Relaxed structures: Hf3ZrC2N2

In Hf3ZrC2N2, every Zr atom was replaced by Ti or Nb. Each began in the structure of Hf3ZrC2N2, and the atoms and the lattice relaxed within its symmetry.

Hf3ZrC2N2 (Pmm2), relaxed in r2SCAN (our DFT code):
{"group": "Pmm2", "cell": {"a": 3.256, "b": 4.59, "c": 6.53}, "sites": [["C", "1b", 0, 0.5, 0.992], ["C", "1c", 0.5, 0, 0.2541], ["Hf", "1a", 0, 0, 0.004], ["Hf", "1a", 0, 0, 0.4944], ["Hf", "1d", 0.5, 0.5, 0.755], ["N", "1b", 0, 0.5, 0.5084], ["N", "1c", 0.5, 0, 0.7455], ["Zr", "1d", 0.5, 0.5, 0.2465]]}

Hf3ZrC2N2 (Pmm2), relaxed in BEEF-vdW (VASP):
{"group": "Pmm2", "cell": {"a": 3.264, "b": 4.598, "c": 6.545}, "sites": [["C", "1b", 0, 0.5, 0.9923], ["C", "1c", 0.5, 0, 0.2538], ["Hf", "1a", 0, 0, 0.0042], ["Hf", "1a", 0, 0, 0.4943], ["Hf", "1d", 0.5, 0.5, 0.7551], ["N", "1b", 0, 0.5, 0.5086], ["N", "1c", 0.5, 0, 0.7457], ["Zr", "1d", 0.5, 0.5, 0.2461]]}

Hf3ZrC2N2 (Pmm2), relaxed in optB88-vdW (SIESTA):
{"group": "Pmm2", "cell": {"a": 3.267, "b": 4.605, "c": 6.551}, "sites": [["C", "1b", 0, 0.5, 0.9926], ["C", "1c", 0.5, 0, 0.2536], ["Hf", "1a", 0, 0, 0.0041], ["Hf", "1a", 0, 0, 0.4943], ["Hf", "1d", 0.5, 0.5, 0.7552], ["N", "1b", 0, 0.5, 0.5078], ["N", "1c", 0.5, 0, 0.7459], ["Zr", "1d", 0.5, 0.5, 0.2465]]}

Hf3TiC2N2 (Pmm2), relaxed in PBEsol (our DFT code):
{"group": "Pmm2", "cell": {"a": 3.188, "b": 4.468, "c": 6.375}, "sites": [["C", "1b", 0, 0.5, 0.0049], ["C", "1c", 0.5, 0, 0.2521], ["Hf", "1a", 0, 0, 0.0065], ["Hf", "1a", 0, 0, 0.4923], ["Hf", "1d", 0.5, 0.5, 0.7547], ["N", "1b", 0, 0.5, 0.4991], ["N", "1c", 0.5, 0, 0.7464], ["Ti", "1d", 0.5, 0.5, 0.2439]]}

Hf3TiC2N2 (Pmm2), relaxed in BEEF-vdW (VASP):
{"group": "Pmm2", "cell": {"a": 3.219, "b": 4.504, "c": 6.442}, "sites": [["C", "1b", 0, 0.5, 0.0035], ["C", "1c", 0.5, 0, 0.2524], ["Hf", "1a", 0, 0, 0.0077], ["Hf", "1a", 0, 0, 0.491], ["Hf", "1d", 0.5, 0.5, 0.7559], ["N", "1b", 0, 0.5, 0.5016], ["N", "1c", 0.5, 0, 0.7458], ["Ti", "1d", 0.5, 0.5, 0.2421]]}

Hf3TiC2N2 (Pmm2), relaxed in optB88-vdW (SIESTA):
{"group": "Pmm2", "cell": {"a": 3.22, "b": 4.511, "c": 6.448}, "sites": [["C", "1b", 0, 0.5, 0.0038], ["C", "1c", 0.5, 0, 0.2523], ["Hf", "1a", 0, 0, 0.0077], ["Hf", "1a", 0, 0, 0.491], ["Hf", "1d", 0.5, 0.5, 0.756], ["N", "1b", 0, 0.5, 0.5001], ["N", "1c", 0.5, 0, 0.7462], ["Ti", "1d", 0.5, 0.5, 0.243]]}

Hf3NbC2N2 (Pmm2), relaxed in PBEsol (our DFT code):
{"group": "Pmm2", "cell": {"a": 3.208, "b": 4.494, "c": 6.416}, "sites": [["C", "1b", 0, 0.5, 0.9986], ["C", "1c", 0.5, 0, 0.2525], ["Hf", "1a", 0, 0, 0.0066], ["Hf", "1a", 0, 0, 0.493], ["Hf", "1d", 0.5, 0.5, 0.7571], ["N", "1b", 0, 0.5, 0.505], ["N", "1c", 0.5, 0, 0.7454], ["Nb", "1d", 0.5, 0.5, 0.2418]]}

Hf3NbC2N2 (Pmm2), relaxed in BEEF-vdW (VASP):
{"group": "Pmm2", "cell": {"a": 3.237, "b": 4.525, "c": 6.487}, "sites": [["C", "1b", 0, 0.5, 0.997], ["C", "1c", 0.5, 0, 0.2529], ["Hf", "1a", 0, 0, 0.008], ["Hf", "1a", 0, 0, 0.4916], ["Hf", "1d", 0.5, 0.5, 0.7584], ["N", "1b", 0, 0.5, 0.5075], ["N", "1c", 0.5, 0, 0.7447], ["Nb", "1d", 0.5, 0.5, 0.2398]]}

Hf3NbC2N2 (Pmm2), relaxed in optB88-vdW (SIESTA):
{"group": "Pmm2", "cell": {"a": 3.241, "b": 4.534, "c": 6.494}, "sites": [["C", "1b", 0, 0.5, 0.9973], ["C", "1c", 0.5, 0, 0.2527], ["Hf", "1a", 0, 0, 0.0079], ["Hf", "1a", 0, 0, 0.4917], ["Hf", "1d", 0.5, 0.5, 0.7583], ["N", "1b", 0, 0.5, 0.5067], ["N", "1c", 0.5, 0, 0.745], ["Nb", "1d", 0.5, 0.5, 0.2403]]}

Hf3TiC2N2 (Pmm2), held on the lattice of Hf3ZrC2N2, relaxed in r2SCAN (our DFT code):
{"group": "Pmm2", "cell": {"a": 3.256, "b": 4.59, "c": 6.53}, "sites": [["C", "1b", 0, 0.5, 0.0022], ["C", "1c", 0.5, 0, 0.2527], ["Hf", "1a", 0, 0, 0.0085], ["Hf", "1a", 0, 0, 0.4906], ["Hf", "1d", 0.5, 0.5, 0.7563], ["N", "1b", 0, 0.5, 0.5035], ["N", "1c", 0.5, 0, 0.7455], ["Ti", "1d", 0.5, 0.5, 0.2406]]}

Hf3TiC2N2 (Pmm2), held on the lattice of Hf3ZrC2N2, relaxed in PBEsol (our DFT code):
{"group": "Pmm2", "cell": {"a": 3.236, "b": 4.561, "c": 6.482}, "sites": [["C", "1b", 0, 0.5, 0.0038], ["C", "1c", 0.5, 0, 0.2522], ["Hf", "1a", 0, 0, 0.0073], ["Hf", "1a", 0, 0, 0.4916], ["Hf", "1d", 0.5, 0.5, 0.7553], ["N", "1b", 0, 0.5, 0.5012], ["N", "1c", 0.5, 0, 0.7461], ["Ti", "1d", 0.5, 0.5, 0.2423]]}

Hf3TiC2N2 (Pmm2), held on the lattice of Hf3ZrC2N2, relaxed in BEEF-vdW (VASP):
{"group": "Pmm2", "cell": {"a": 3.264, "b": 4.598, "c": 6.545}, "sites": [["C", "1b", 0, 0.5, 0.0025], ["C", "1c", 0.5, 0, 0.2525], ["Hf", "1a", 0, 0, 0.0085], ["Hf", "1a", 0, 0, 0.4904], ["Hf", "1d", 0.5, 0.5, 0.7565], ["N", "1b", 0, 0.5, 0.5038], ["N", "1c", 0.5, 0, 0.7456], ["Ti", "1d", 0.5, 0.5, 0.2402]]}

Hf3TiC2N2 (Pmm2), held on the lattice of Hf3ZrC2N2, relaxed in optB88-vdW (SIESTA):
{"group": "Pmm2", "cell": {"a": 3.267, "b": 4.606, "c": 6.551}, "sites": [["C", "1b", 0, 0.5, 0.0027], ["C", "1c", 0.5, 0, 0.2524], ["Hf", "1a", 0, 0, 0.0085], ["Hf", "1a", 0, 0, 0.4902], ["Hf", "1d", 0.5, 0.5, 0.7565], ["N", "1b", 0, 0.5, 0.5022], ["N", "1c", 0.5, 0, 0.7459], ["Ti", "1d", 0.5, 0.5, 0.2416]]}
